Relaxed structures: Ag2GeSbS4

In Ag2GeSbS4, one Sb atom in 4 was replaced by Te or Bi. All runs used one cell of 32 atoms, in which the atoms and the lattice relaxed.

Ag2GeSbS4 (Pmn21), relaxed in r2SCAN+SOC:
{"group": "Pmn2_1", "cell": {"a": 9.745, "b": 6.196, "c": 5.977}, "sites": [["Ag", "4b", 0.2458, 0.1867, 0.9803], ["Ge", "2a", 0, 0.3225, 0.4661], ["S", "2a", 0, 0.33, 0.8639], ["S", "2a", 0, 0.6922, 0.3749], ["S", "4b", 0.232, 0.2266, 0.4074], ["Sb", "2a", 0, 0.7214, 0.9563]]}

Te substituting for Sb in Ag2GeSbS4 (Pmn21), 1 in 4, relaxed in r2SCAN (doubtful: the k-mesh, or the interpolation on it, may be too coarse):
32
Lattice="0 -6.1693 -5.9802 0 6.1106 -5.9197 9.8478 0 0" pbc="T T T"
S 4.924 -2.055 -9.734
S 0 -1.897 -9.729
S 2.33 1.381 -9.431
S 7.517 1.381 -9.431
Sb 4.924 1.687 -9.182
Ge 0 1.883 -9.18
Ag 2.506 -1.201 -9.061
Ag 7.341 -1.201 -9.061
S 0 -4.184 -6.789
S 4.924 -4.258 -6.691
S 4.924 1.855 -6.664
S 0 1.996 -6.731
S 2.589 -1.446 -6.516
S 7.259 -1.446 -6.516
S 2.727 4.713 -6.481
S 7.121 4.713 -6.481
Ge 4.924 -1.946 -6.2
Sb 0 -1.755 -6.238
Te 0 4.362 -6.186
Ag 2.424 -5.011 -6.062
Ag 7.424 -5.011 -6.062
Ge 4.924 4.115 -6.105
Ag 2.432 1.087 -6.045
Ag 7.416 1.087 -6.045
S 4.924 -2.006 -3.815
S 0 -1.909 -3.731
S 2.331 1.416 -3.497
S 7.517 1.416 -3.497
Sb 4.924 1.68 -3.198
Ge 0 1.88 -3.207
Ag 2.494 -1.165 -3.122
Ag 7.354 -1.165 -3.122

Te substituting for Sb in Ag2GeSbS4 (Pmn21), 1 in 4, relaxed in PBEsol (doubtful: the k-mesh, or the interpolation on it, may be too coarse):
32
Lattice="0 -5.963 -5.9139 0 5.8688 -5.8155 9.7974 0 0" pbc="T T T"
S 4.899 -1.918 -9.579
S 0 -1.792 -9.571
S 2.335 1.317 -9.295
S 7.462 1.317 -9.295
Sb 4.899 1.569 -9.064
Ge 0 1.744 -9.062
Ag 2.475 -1.227 -8.935
Ag 7.322 -1.227 -8.935
S 0 -4.133 -6.682
S 4.899 -4.195 -6.569
S 0 1.807 -6.607
S 4.899 1.699 -6.525
S 2.559 -1.425 -6.439
S 7.239 -1.425 -6.439
S 2.637 4.506 -6.384
S 7.161 4.506 -6.384
Sb 0 -1.674 -6.198
Ge 4.899 -1.853 -6.147
Te 0 4.217 -6.133
Ag 2.412 -4.828 -5.973
Ag 7.385 -4.828 -5.973
Ge 4.899 3.986 -6.03
Ag 2.421 1.052 -5.936
Ag 7.377 1.052 -5.936
S 4.899 -1.852 -3.742
S 0 -1.786 -3.67
S 2.333 1.375 -3.446
S 7.464 1.375 -3.446
Sb 4.899 1.58 -3.164
Ge 0 1.775 -3.175
Ag 2.469 -1.165 -3.077
Ag 7.329 -1.165 -3.077

Te substituting for Sb in Ag2GeSbS4 (Pmn21), 1 in 4, relaxed in HSE06 (doubtful: the k-mesh, or the interpolation on it, may be too coarse):
32
Lattice="0 -6.2526 -5.9905 0 6.2335 -5.9716 9.8106 0 0" pbc="T T T"
S 4.905 -2.086 -9.794
S 0 -1.947 -9.785
S 2.331 1.435 -9.492
S 7.48 1.435 -9.492
Sb 4.905 1.774 -9.245
Ge 0 1.935 -9.248
Ag 2.507 -1.137 -9.101
Ag 7.304 -1.137 -9.101
S 0 -4.2 -6.824
S 0 2.074 -6.782
S 4.905 -4.278 -6.738
S 4.905 1.961 -6.738
S 2.616 -1.426 -6.552
S 7.194 -1.426 -6.552
S 2.731 4.816 -6.523
S 7.08 4.816 -6.523
Ge 4.905 -2.002 -6.199
Sb 0 -1.805 -6.239
Te 0 4.401 -6.202
Ag 2.421 -5.102 -6.072
Ag 7.39 -5.102 -6.072
Ag 2.456 1.115 -6.063
Ag 7.355 1.115 -6.063
Ge 4.905 4.206 -6.149
S 4.905 -2.052 -3.836
S 0 -1.973 -3.756
S 2.333 1.438 -3.516
S 7.478 1.438 -3.516
Sb 4.905 1.75 -3.234
Ge 0 1.909 -3.244
Ag 2.479 -1.138 -3.112
Ag 7.331 -1.138 -3.112

Bi substituting for Sb in Ag2GeSbS4 (Pmn21), 1 in 4, relaxed in r2SCAN (doubtful: the k-mesh, or the interpolation on it, may be too coarse):
32
Lattice="0 -6.2249 -6.0283 0 6.1946 -5.9971 9.7805 0 0" pbc="T T T"
S 4.89 -2.067 -9.827
S 0 -1.97 -9.723
S 2.328 1.391 -9.532
S 7.452 1.391 -9.532
Sb 4.89 1.722 -9.315
Ge 0 1.866 -9.244
Ag 2.467 -1.156 -9.102
Ag 7.314 -1.156 -9.102
S 0 -4.255 -6.827
S 4.89 -4.214 -6.787
S 0 1.966 -6.827
S 4.89 1.875 -6.738
S 2.936 4.949 -6.71
S 6.844 4.949 -6.71
S 2.549 -1.464 -6.56
S 7.231 -1.464 -6.56
Ge 4.89 -1.903 -6.295
Sb 0 -1.814 -6.256
Bi 0 4.436 -6.243
Ag 2.43 -4.942 -6.079
Ag 7.351 -4.942 -6.079
Ge 4.89 4.049 -6.089
Ag 2.39 1.057 -6.047
Ag 7.391 1.057 -6.047
S 4.89 -2.065 -3.906
S 0 -1.987 -3.736
S 2.319 1.44 -3.517
S 7.461 1.44 -3.517
Ag 2.474 -1.15 -3.303
Ag 7.306 -1.15 -3.303
Sb 4.89 1.691 -3.224
Ge 0 1.903 -3.217

Bi substituting for Sb in Ag2GeSbS4 (Pmn21), 1 in 4, relaxed in PBEsol (doubtful: the k-mesh, or the interpolation on it, may be too coarse):
32
Lattice="0 -6.0921 -5.9674 0 6.0251 -5.8979 9.6891 0 0" pbc="T T T"
S 4.845 -1.976 -9.66
S 0 -1.878 -9.566
S 2.309 1.341 -9.409
S 7.38 1.341 -9.409
Sb 4.845 1.643 -9.214
Ge 0 1.785 -9.115
Ag 2.445 -1.162 -8.994
Ag 7.244 -1.162 -8.994
S 0 -4.242 -6.726
S 4.845 -4.187 -6.659
S 0 1.833 -6.697
S 4.845 1.731 -6.613
S 2.864 4.793 -6.638
S 6.825 4.793 -6.638
S 2.523 -1.448 -6.5
S 7.166 -1.448 -6.5
Ge 4.845 -1.862 -6.244
Sb 0 -1.775 -6.209
Bi 0 4.341 -6.173
Ag 2.396 -4.891 -6
Ag 7.293 -4.891 -6
Ag 2.366 1.019 -5.951
Ag 7.323 1.019 -5.951
Ge 4.845 3.918 -5.985
S 4.845 -1.947 -3.85
S 0 -1.887 -3.672
S 2.301 1.414 -3.476
S 7.388 1.414 -3.476
Ag 2.446 -1.127 -3.266
Ag 7.243 -1.127 -3.266
Sb 4.845 1.621 -3.18
Ge 0 1.855 -3.183

Bi substituting for Sb in Ag2GeSbS4 (Pmn21), 1 in 4, relaxed in r2SCAN+SOC (doubtful: the k-mesh, or the interpolation on it, may be too coarse):
32
Lattice="0 -6.2203 -6.0314 0 6.1863 -5.9964 9.7825 0 0" pbc="T T T"
S 4.891 -2.068 -9.834
S 0 -1.963 -9.698
S 2.325 1.382 -9.536
S 7.458 1.382 -9.536
Sb 4.891 1.718 -9.317
Ge 0 1.86 -9.242
Ag 2.474 -1.164 -9.103
Ag 7.308 -1.164 -9.103
S 0 -4.259 -6.83
S 4.891 -4.209 -6.792
S 0 1.956 -6.836
S 4.891 1.87 -6.738
S 2.944 4.943 -6.713
S 6.839 4.943 -6.713
S 2.552 -1.46 -6.562
S 7.231 -1.46 -6.562
Ge 4.891 -1.899 -6.295
Sb 0 -1.815 -6.265
Bi 0 4.436 -6.225
Ag 2.437 -4.937 -6.081
Ag 7.346 -4.937 -6.081
Ag 2.383 1.061 -6.052
Ag 7.4 1.061 -6.052
Ge 4.891 4.047 -6.094
S 4.891 -2.061 -3.907
S 0 -1.991 -3.743
S 2.315 1.434 -3.521
S 7.467 1.434 -3.521
Ag 2.469 -1.155 -3.301
Ag 7.313 -1.155 -3.301
Sb 4.891 1.684 -3.228
Ge 0 1.903 -3.212

Bi substituting for Sb in Ag2GeSbS4 (Pmn21), 1 in 4, relaxed in HSE06 (doubtful: the k-mesh, or the interpolation on it, may be too coarse):
32
Lattice="0 -6.3027 -6.0313 0 6.3088 -6.0381 9.7548 0 0" pbc="T T T"
S 4.877 -2.094 -9.871
S 0 -2.029 -9.762
S 2.323 1.437 -9.581
S 7.432 1.437 -9.581
Sb 4.877 1.808 -9.355
Ge 0 1.934 -9.301
Ag 2.438 -1.105 -9.114
Ag 7.317 -1.105 -9.114
S 0 2.029 -6.879
S 0 -4.269 -6.842
S 4.877 -4.228 -6.835
S 4.877 1.976 -6.795
S 2.924 5.047 -6.723
S 6.831 5.047 -6.723
S 2.544 -1.461 -6.576
S 7.211 -1.461 -6.576
Sb 0 -1.851 -6.259
Ge 4.877 -1.922 -6.312
Bi 0 4.469 -6.264
Ag 2.445 -4.997 -6.09
Ag 7.31 -4.997 -6.09
Ag 2.39 1.07 -6.072
Ag 7.364 1.07 -6.072
Ge 4.877 4.138 -6.124
S 4.877 -2.114 -3.922
S 0 -2.037 -3.753
S 2.315 1.451 -3.538
S 7.439 1.451 -3.538
Ag 2.48 -1.141 -3.282
Ag 7.275 -1.141 -3.282
Sb 4.877 1.762 -3.262
Ge 0 1.929 -3.226
